Tetragonal BaMgPtGe2 from first principles

BaMgPtGe2 was derived from SrMgPtGe2 (I-4m2) by replacing Sr by Ba.

The DFT code relaxed the cell in r2SCAN, with the DFT code's soft PAW datasets, plane waves to 500 eV, Gaussian smearing of 0.1 eV. A copy was also relaxed with the hybrid HSE06.

Computing times, on virtual CPUs of a shared Intel Xeon server
Method | k-points | One run
r2SCAN | 9×9×9 | 88 s on 1 CPU
r2SCAN+SOC | 9×9×9 | 2.3 min on 12 CPUs
HSE06 | 7×7×7 | 2.4 min on 4 CPUs
One run is the wall time to compute the 5-atom cell from scratch, at fixed geometry with those k-points, plus any analysis of its bands, orbitals and charges, which differs between methods.

The plasma energy is the unscreened one, from the bands' slopes on the Fermi surface, which was sampled on a fine grid of its own, and not on the k-mesh. It is not the plasmon's energy, which is shifted by transitions between bands. Among metals that have been measured, Drude fits to optical data mostly come within 10% of such values for simple and noble metals. They are up to about 40% lower for transition metals and their compounds, and lower still for strongly correlated ones. The mean over directions is a root mean square. Spin-orbit coupling can matter with Pt: in tests on metals with 5d elements, it lowered the plasma energy by 5% typically and 17% at most. The resistivity is only the part that phonons cause in a perfect, ordered crystal, by the Boltzmann equation with harmonic phonons and no thermal expansion. In tests, half of 74 compounds measured 1.1 to 2 times r2SCAN's value, or 1.2 to 2.1 times PBEsol's, in part from their defects. A quarter measured more, carbides often several times as much, and a few about a third less than was computed. Spin-orbit coupling is left out, and can matter with Pt: in tests with Ta, W, Re, Ir and Pt, leaving it out put the resistivity 4 to 36% low. The mean over directions is the inverse of the mean conductivity, and is near a polycrystal's value. HSE06 tends to make a metal's bands too wide and its moments too large, so a GGA is often nearer to measurement.

Formation energy (eV/atom): r2SCAN gives −0.659, HSE06 gives −0.650
Volume per atom (Å³): r2SCAN gives 22.16, HSE06 gives 22.02
Resistivity from phonons at 300 K (mean over directions), in μΩ cm: r2SCAN gives 35.1
Drude plasma energy (mean over directions), in eV: r2SCAN gives 4.11

It has no band gap in r2SCAN, and the states at the Fermi level are mainly Ge p and Pt d. It has none in HSE06 either.

At 0 K, r2SCAN finds no imaginary vibration in a supercell of 135 atoms.

Tetragonal, I-4m2 (No. 119), with a = 4.441 Å, c = 11.239 Å
Mg 2d (1/2, 0, 1/4)
Ge 4e (0, 0, 0.3779)
Ba 2a (0, 0, 0)
Pt 2c (0, 1/2, 1/4)